Relaxed structures: ZrTi3N4

In ZrTi3N4, every Ti atom was replaced by Hf or W. Each began in the structure of ZrTi3N4, and the atoms and the lattice relaxed within its symmetry.

ZrTi3N4 (Pm-3m), relaxed in PW91 (VASP):
{"group": "Pm-3m", "cell": {"a": 4.36}, "sites": [["N", "1a", 0, 0, 0], ["N", "3c", 0, 0.5, 0.5], ["Ti", "3d", 0, 0, 0.5], ["Zr", "1b", 0.5, 0.5, 0.5]]}

ZrTi3N4 (Pm-3m), relaxed in PBE (SIESTA):
{"group": "Pm-3m", "cell": {"a": 4.368}, "sites": [["N", "1a", 0, 0, 0], ["N", "3c", 0, 0.5, 0.5], ["Ti", "3d", 0, 0, 0.5], ["Zr", "1b", 0.5, 0.5, 0.5]]}

ZrHf3N4 (Pm-3m), relaxed in PW91 (VASP):
{"group": "Pm-3m", "cell": {"a": 4.554}, "sites": [["Hf", "3d", 0, 0, 0.5], ["N", "1a", 0, 0, 0], ["N", "3c", 0, 0.5, 0.5], ["Zr", "1b", 0.5, 0.5, 0.5]]}

ZrHf3N4 (Pm-3m), relaxed in r2SCAN (our DFT code):
{"group": "Pm-3m", "cell": {"a": 4.541}, "sites": [["Hf", "3d", 0, 0, 0.5], ["N", "1a", 0, 0, 0], ["N", "3c", 0, 0.5, 0.5], ["Zr", "1b", 0.5, 0.5, 0.5]]}

ZrHf3N4 (Pm-3m), relaxed in PBE (SIESTA):
{"group": "Pm-3m", "cell": {"a": 4.567}, "sites": [["Hf", "3d", 0, 0, 0.5], ["N", "1a", 0, 0, 0], ["N", "3c", 0, 0.5, 0.5], ["Zr", "1b", 0.5, 0.5, 0.5]]}

ZrW3N4 (Pm-3m), unstable to distortion according to a learned potential, relaxed in PW91 (VASP):
{"group": "Pm-3m", "cell": {"a": 4.415}, "sites": [["N", "1a", 0, 0, 0], ["N", "3c", 0, 0.5, 0.5], ["W", "3d", 0, 0, 0.5], ["Zr", "1b", 0.5, 0.5, 0.5]]}

ZrW3N4 (Pm-3m), unstable to distortion according to a learned potential, relaxed in r2SCAN (our DFT code):
{"group": "Pm-3m", "cell": {"a": 4.388}, "sites": [["N", "1a", 0, 0, 0], ["N", "3c", 0, 0.5, 0.5], ["W", "3d", 0, 0, 0.5], ["Zr", "1b", 0.5, 0.5, 0.5]]}

ZrW3N4 (Pm-3m), unstable to distortion according to a learned potential, relaxed in PBE (SIESTA):
{"group": "Pm-3m", "cell": {"a": 4.419}, "sites": [["N", "1a", 0, 0, 0], ["N", "3c", 0, 0.5, 0.5], ["W", "3d", 0, 0, 0.5], ["Zr", "1b", 0.5, 0.5, 0.5]]}

ZrW3N4 (Pm-3m), held on the lattice of ZrTi3N4, relaxed in PBEsol (our DFT code):
{"group": "Pm-3m", "cell": {"a": 4.314}, "sites": [["N", "1a", 0, 0, 0], ["N", "3c", 0, 0.5, 0.5], ["W", "3d", 0, 0, 0.5], ["Zr", "1b", 0.5, 0.5, 0.5]]}

ZrW3N4 (Pm-3m), held on the lattice of ZrTi3N4, relaxed in PW91 (VASP):
{"group": "Pm-3m", "cell": {"a": 4.36}, "sites": [["N", "1a", 0, 0, 0], ["N", "3c", 0, 0.5, 0.5], ["W", "3d", 0, 0, 0.5], ["Zr", "1b", 0.5, 0.5, 0.5]]}

ZrW3N4 (Pm-3m), held on the lattice of ZrTi3N4, relaxed in r2SCAN (our DFT code):
{"group": "Pm-3m", "cell": {"a": 4.344}, "sites": [["N", "1a", 0, 0, 0], ["N", "3c", 0, 0.5, 0.5], ["W", "3d", 0, 0, 0.5], ["Zr", "1b", 0.5, 0.5, 0.5]]}

ZrW3N4 (Pm-3m), held on the lattice of ZrTi3N4, relaxed in PBE (SIESTA):
{"group": "Pm-3m", "cell": {"a": 4.368}, "sites": [["N", "1a", 0, 0, 0], ["N", "3c", 0, 0.5, 0.5], ["W", "3d", 0, 0, 0.5], ["Zr", "1b", 0.5, 0.5, 0.5]]}
